Relaxed structures: Co2Pt

A uniaxial stress strained Co2Pt along [100]. Positive strain is tensile. Indices refer to the conventional cell of the ordered crystal (Cmcm). On the hexagonal axes of the simpler crystal in which Co and Pt aren't told apart, [100] is of the type <11-20>. The atoms and the rest of the lattice relaxed, so that the only stress is the imposed one.

Co2Pt (Cmcm), spin-polarized, relaxed in PBEsol (VASP):
{"group": "Cmcm", "cell": {"a": 7.854, "b": 4.454, "c": 4.145}, "sites": [["Co", "8g", 0.1745, 0.1659, 0.75], ["Pt", "4c", 0, 0.3164, 0.25]]}

Co2Pt (Cmcm), spin-polarized, relaxed in LDA (our DFT code):
{"group": "Cmcm", "cell": {"a": 7.795, "b": 4.414, "c": 4.107}, "sites": [["Co", "8g", 0.1751, 0.1659, 0.75], ["Pt", "4c", 0, 0.3153, 0.25]]}

Co2Pt (Cmcm), spin-polarized, relaxed in r2SCAN+rVV10 (our DFT code):
{"group": "Cmcm", "cell": {"a": 7.954, "b": 4.462, "c": 4.152}, "sites": [["Co", "8g", 0.176, 0.1667, 0.75], ["Pt", "4c", 0, 0.3155, 0.25]]}

Co2Pt (Cmcm), -1.2% uniaxial strain along [100], spin-polarized, relaxed in PBEsol (VASP):
{"group": "Cmcm", "cell": {"a": 7.76, "b": 4.478, "c": 4.16}, "sites": [["Co", "8g", 0.1729, 0.1648, 0.75], ["Pt", "4c", 0, 0.3186, 0.25]]}

Co2Pt (Cmcm), -1.2% uniaxial strain along [100], spin-polarized, relaxed in LDA (our DFT code):
{"group": "Cmcm", "cell": {"a": 7.703, "b": 4.437, "c": 4.122}, "sites": [["Co", "8g", 0.1735, 0.1649, 0.75], ["Pt", "4c", 0, 0.3175, 0.25]]}

Co2Pt (Cmcm), -1.2% uniaxial strain along [100], spin-polarized, relaxed in r2SCAN+rVV10 (our DFT code):
{"group": "Cmcm", "cell": {"a": 7.863, "b": 4.49, "c": 4.169}, "sites": [["Co", "8g", 0.1743, 0.1653, 0.75], ["Pt", "4c", 0, 0.318, 0.25]]}

Co2Pt (Cmcm), -2.4% uniaxial strain along [100], spin-polarized, relaxed in PBEsol (VASP):
{"group": "Cmcm", "cell": {"a": 7.666, "b": 4.502, "c": 4.175}, "sites": [["Co", "8g", 0.1713, 0.1637, 0.25], ["Pt", "4c", 0, 0.3209, 0.75]]}

Co2Pt (Cmcm), -2.4% uniaxial strain along [100], spin-polarized, relaxed in LDA (our DFT code):
{"group": "Cmcm", "cell": {"a": 7.609, "b": 4.46, "c": 4.137}, "sites": [["Co", "8g", 0.1718, 0.164, 0.25], ["Pt", "4c", 0, 0.3197, 0.75]]}

Co2Pt (Cmcm), -2.4% uniaxial strain along [100], spin-polarized, relaxed in r2SCAN+rVV10 (our DFT code):
{"group": "Cmcm", "cell": {"a": 7.767, "b": 4.516, "c": 4.183}, "sites": [["Co", "8g", 0.1726, 0.164, 0.25], ["Pt", "4c", 0, 0.3205, 0.75]]}

Co2Pt (Cmcm), -3.6% uniaxial strain along [100], spin-polarized, relaxed in PBEsol (VASP) (doubtful):
{"group": "Cmcm", "cell": {"a": 7.572, "b": 4.525, "c": 4.189}, "sites": [["Co", "8g", 0.1697, 0.1626, 0.25], ["Pt", "4c", 0, 0.3229, 0.75]]}

Co2Pt (Cmcm), -3.6% uniaxial strain along [100], spin-polarized, relaxed in LDA (our DFT code) (doubtful):
{"group": "Cmcm", "cell": {"a": 7.516, "b": 4.482, "c": 4.153}, "sites": [["Co", "8g", 0.1702, 0.1631, 0.25], ["Pt", "4c", 0, 0.3216, 0.75]]}

Co2Pt (Cmcm), -3.6% uniaxial strain along [100], spin-polarized, relaxed in r2SCAN+rVV10 (our DFT code) (doubtful):
{"group": "Cmcm", "cell": {"a": 7.672, "b": 4.542, "c": 4.198}, "sites": [["Co", "8g", 0.1709, 0.1628, 0.25], ["Pt", "4c", 0, 0.3228, 0.75]]}

Co2Pt (Cmcm), -3.6% uniaxial strain along [100], other dimensions held, spin-polarized, relaxed in PBEsol (VASP):
{"group": "Cmcm", "cell": {"a": 7.572, "b": 4.454, "c": 4.146}, "sites": [["Co", "8g", 0.1711, 0.1638, 0.25], ["Pt", "4c", 0, 0.3209, 0.75]]}

Co2Pt (Cmcm), -3.6% uniaxial strain along [100], other dimensions held, spin-polarized, relaxed in LDA (our DFT code):
{"group": "Cmcm", "cell": {"a": 7.516, "b": 4.414, "c": 4.107}, "sites": [["Co", "8g", 0.1716, 0.1642, 0.25], ["Pt", "4c", 0, 0.3197, 0.75]]}

Co2Pt (Cmcm), -3.6% uniaxial strain along [100], other dimensions held, spin-polarized, relaxed in r2SCAN+rVV10 (our DFT code):
{"group": "Cmcm", "cell": {"a": 7.672, "b": 4.464, "c": 4.154}, "sites": [["Co", "8g", 0.1724, 0.1642, 0.25], ["Pt", "4c", 0, 0.3205, 0.75]]}
